Relaxed structures: SiSn

The amount of Ga in SiSn was varied, by putting it in place of one Sn atom (next to 2 Si and 2 Sn) in cells of 30 and 12 atoms. In each cell the atoms and the lattice relaxed.

SiSn (I-4m2), relaxed in PBEsol (VASP):
{"group": "I-4m2", "cell": {"a": 4.21, "c": 18.048}, "sites": [["Si", "2a", 0, 0, 0], ["Si", "4f", 0, 0.5, 0.5683], ["Sn", "2c", 0, 0.5, 0.25], ["Sn", "4e", 0, 0, 0.3484]]}

Ga substituting for Sn (next to 2 Si and 2 Sn) in SiSn (I-4m2), 6.67% Ga, relaxed in PBEsol (VASP):
30
Lattice="-8.2511 4.1869 0 -4.129 -8.3805 0 -2.061 6.2837 9.1114" pbc="T T T"
Si -10.317 -4.193 1.247
Si -6.192 -4.183 1.233
Si -10.331 -0.013 1.233
Si -6.174 0.008 1.233
Si -2.062 -0.009 1.233
Sn -8.249 -4.241 2.787
Sn -4.137 -4.231 2.789
Sn -8.252 -0.003 2.752
Sn -4.117 0.039 2.789
Sn -8.256 4.235 2.787
Sn -8.29 -2.105 4.524
Sn -4.127 -2.096 4.527
Sn -8.215 2.1 4.524
Sn -3.903 2.09 4.626
Sn -8.473 6.285 4.626
Sn -6.116 2.086 6.332
Sn -6.26 6.289 6.332
Sn -6.209 -2.129 6.36
Sn -10.296 2.124 6.36
Ga -10.313 6.281 6.498
Si -10.324 0.006 7.848
Si -6.181 -0.011 7.848
Si -6.188 4.188 7.842
Si -10.306 4.268 7.805
Si -10.321 8.294 7.805
Si -8.252 -0.003 9.109
Si -12.354 4.178 9.102
Si -8.256 4.192 9.099
Si -4.119 4.183 9.099
Si -8.273 8.384 9.102

Ga substituting for Sn (next to 2 Si and 2 Sn) in SiSn (I-4m2), 16.7% Ga, relaxed in PBEsol (VASP):
12
Lattice="-4.0846 4.0979 0 -4.0884 -4.1017 0 2.0442 2.0509 9.1852" pbc="T T T"
Si -6.129 0.017 1.238
Si -2.044 -0.021 1.238
Sn -4.087 -0.002 2.799
Sn 0 0 2.794
Sn -0.197 2.046 4.672
Sn -3.888 2.052 4.672
Sn -2.044 -2.051 6.345
Ga -2.042 2.049 6.548
Si -2.051 0.043 7.852
Si -2.034 4.055 7.852
Si 0 0 9.126
Si -4.087 -0.002 9.16
